Relaxed structures: LaTaO4

In LaTaO4 at 20 GPa, every La atom was replaced by Sc, Ti, Y or Lu. Each began in the structure of LaTaO4, and the atoms and the lattice relaxed at 20 GPa within its symmetry.

ScTaO4 (I41/a), at 20 GPa, relaxed in r2SCAN (VASP):
{"group": "I4_1/a", "origin": 2, "cell": {"a": 4.878, "c": 10.016}, "sites": [["O", "16f", 0.2183, 0.0014, 0.2247], ["Sc", "4b", 0, 0.25, 0.625], ["Ta", "4a", 0, 0.25, 0.125]]}

ScTaO4 (I41/a), at 20 GPa, relaxed in PBEsol (VASP):
{"group": "I4_1/a", "origin": 2, "cell": {"a": 4.854, "c": 9.912}, "sites": [["O", "16f", 0.2244, 0.0029, 0.2267], ["Sc", "4b", 0, 0.25, 0.625], ["Ta", "4a", 0, 0.25, 0.125]]}

TiTaO4 (I41/a), at 20 GPa, spin-polarized, relaxed in r2SCAN (VASP):
{"group": "I4_1/a", "origin": 2, "cell": {"a": 4.834, "c": 9.801}, "sites": [["O", "16f", 0.2223, 0.4831, 0.2793], ["Ta", "4a", 0, 0.25, 0.125], ["Ti", "4b", 0, 0.25, 0.625]]}

TiTaO4 (I41/a), at 20 GPa, spin-polarized, relaxed in PBEsol (VASP):
{"group": "I4_1/a", "origin": 2, "cell": {"a": 4.807, "c": 9.746}, "sites": [["O", "16f", 0.2089, 0.4839, 0.2774], ["Ta", "4a", 0, 0.25, 0.125], ["Ti", "4b", 0, 0.25, 0.625]]}

YTaO4 (I41/a), at 20 GPa, relaxed in r2SCAN (VASP):
{"group": "I4_1/a", "origin": 2, "cell": {"a": 5.047, "c": 10.382}, "sites": [["O", "16f", 0.1995, 0.0088, 0.2231], ["Ta", "4a", 0, 0.25, 0.125], ["Y", "4b", 0, 0.25, 0.625]]}

YTaO4 (I41/a), at 20 GPa, relaxed in PBEsol (VASP):
{"group": "I4_1/a", "origin": 2, "cell": {"a": 5.019, "c": 10.256}, "sites": [["O", "16f", 0.2051, 0.0105, 0.2254], ["Ta", "4a", 0, 0.25, 0.125], ["Y", "4b", 0, 0.25, 0.625]]}

LuTaO4 (I41/a), at 20 GPa, relaxed in r2SCAN (VASP):
{"group": "I4_1/a", "origin": 2, "cell": {"a": 5.002, "c": 10.291}, "sites": [["Lu", "4b", 0, 0.25, 0.625], ["O", "16f", 0.2023, 0.006, 0.2236], ["Ta", "4a", 0, 0.25, 0.125]]}

LuTaO4 (I41/a), at 20 GPa, relaxed in PBEsol (VASP):
{"group": "I4_1/a", "origin": 2, "cell": {"a": 4.978, "c": 10.179}, "sites": [["Lu", "4b", 0, 0.25, 0.625], ["O", "16f", 0.2077, 0.0079, 0.2257], ["Ta", "4a", 0, 0.25, 0.125]]}
